Relaxed structures: Nb2SiC

Biaxial strain was applied to Nb2SiC in the (0001) plane. Positive strain is tensile. The atoms and the rest of the lattice relaxed, so that the only stress is the imposed one.

Nb2SiC (P63/mmc), relaxed in OFR2 (VASP):
{"group": "P6_3/mmc", "cell": {"a": 3.218, "c": 12.286}, "sites": [["C", "2a", 0, 0, 0], ["Nb", "4f", "1/3", "2/3", 0.5973], ["Si", "2c", "1/3", "2/3", 0.25]]}

Nb2SiC (P63/mmc), -1% biaxial strain in the (0001) plane, relaxed in r2SCAN (VASP):
{"group": "P6_3/mmc", "cell": {"a": 3.195, "c": 12.453}, "sites": [["C", "2a", 0, 0, 0], ["Nb", "4f", "1/3", "2/3", 0.5971], ["Si", "2c", "1/3", "2/3", 0.25]]}

Nb2SiC (P63/mmc), -1% biaxial strain in the (0001) plane, relaxed in PBEsol (VASP):
{"group": "P6_3/mmc", "cell": {"a": 3.156, "c": 12.518}, "sites": [["C", "2a", 0, 0, 0], ["Nb", "4f", "1/3", "2/3", 0.5962], ["Si", "2c", "1/3", "2/3", 0.25]]}

Nb2SiC (P63/mmc), -1% biaxial strain in the (0001) plane, relaxed in OFR2 (VASP):
{"group": "P6_3/mmc", "cell": {"a": 3.186, "c": 12.414}, "sites": [["C", "2a", 0, 0, 0], ["Nb", "4f", "1/3", "2/3", 0.5973], ["Si", "2c", "1/3", "2/3", 0.25]]}

Nb2SiC (P63/mmc), +1% biaxial strain in the (0001) plane, relaxed in r2SCAN (VASP):
{"group": "P6_3/mmc", "cell": {"a": 3.26, "c": 12.206}, "sites": [["C", "2a", 0, 0, 0], ["Nb", "4f", "1/3", "2/3", 0.5971], ["Si", "2c", "1/3", "2/3", 0.25]]}

Nb2SiC (P63/mmc), +1% biaxial strain in the (0001) plane, relaxed in PBEsol (VASP):
{"group": "P6_3/mmc", "cell": {"a": 3.219, "c": 12.253}, "sites": [["C", "2a", 0, 0, 0], ["Nb", "4f", "1/3", "2/3", 0.5963], ["Si", "2c", "1/3", "2/3", 0.25]]}

Nb2SiC (P63/mmc), +1% biaxial strain in the (0001) plane, relaxed in OFR2 (VASP):
{"group": "P6_3/mmc", "cell": {"a": 3.25, "c": 12.157}, "sites": [["C", "2a", 0, 0, 0], ["Nb", "4f", "1/3", "2/3", 0.5973], ["Si", "2c", "1/3", "2/3", 0.25]]}

Nb2SiC (P63/mmc), +2% biaxial strain in the (0001) plane, relaxed in r2SCAN (VASP):
{"group": "P6_3/mmc", "cell": {"a": 3.292, "c": 12.089}, "sites": [["C", "2a", 0, 0, 0], ["Nb", "4f", "1/3", "2/3", 0.5971], ["Si", "2c", "1/3", "2/3", 0.25]]}

Nb2SiC (P63/mmc), +2% biaxial strain in the (0001) plane, relaxed in PBEsol (VASP):
{"group": "P6_3/mmc", "cell": {"a": 3.251, "c": 12.126}, "sites": [["C", "2a", 0, 0, 0], ["Nb", "4f", "1/3", "2/3", 0.5963], ["Si", "2c", "1/3", "2/3", 0.25]]}

Nb2SiC (P63/mmc), +2% biaxial strain in the (0001) plane, relaxed in OFR2 (VASP):
{"group": "P6_3/mmc", "cell": {"a": 3.282, "c": 12.041}, "sites": [["C", "2a", 0, 0, 0], ["Nb", "4f", "1/3", "2/3", 0.5973], ["Si", "2c", "1/3", "2/3", 0.25]]}

Nb2SiC (P63/mmc), +2% biaxial strain in the (0001) plane, other dimensions held, relaxed in r2SCAN (VASP):
{"group": "P6_3/mmc", "cell": {"a": 3.292, "c": 12.331}, "sites": [["C", "2a", 0, 0, 0], ["Nb", "4f", "1/3", "2/3", 0.5963], ["Si", "2c", "1/3", "2/3", 0.25]]}

Nb2SiC (P63/mmc), +2% biaxial strain in the (0001) plane, other dimensions held, relaxed in PBEsol (VASP):
{"group": "P6_3/mmc", "cell": {"a": 3.251, "c": 12.386}, "sites": [["C", "2a", 0, 0, 0], ["Nb", "4f", "1/3", "2/3", 0.5954], ["Si", "2c", "1/3", "2/3", 0.25]]}

Nb2SiC (P63/mmc), +2% biaxial strain in the (0001) plane, other dimensions held, relaxed in OFR2 (VASP):
{"group": "P6_3/mmc", "cell": {"a": 3.282, "c": 12.286}, "sites": [["C", "2a", 0, 0, 0], ["Nb", "4f", "1/3", "2/3", 0.5965], ["Si", "2c", "1/3", "2/3", 0.25]]}
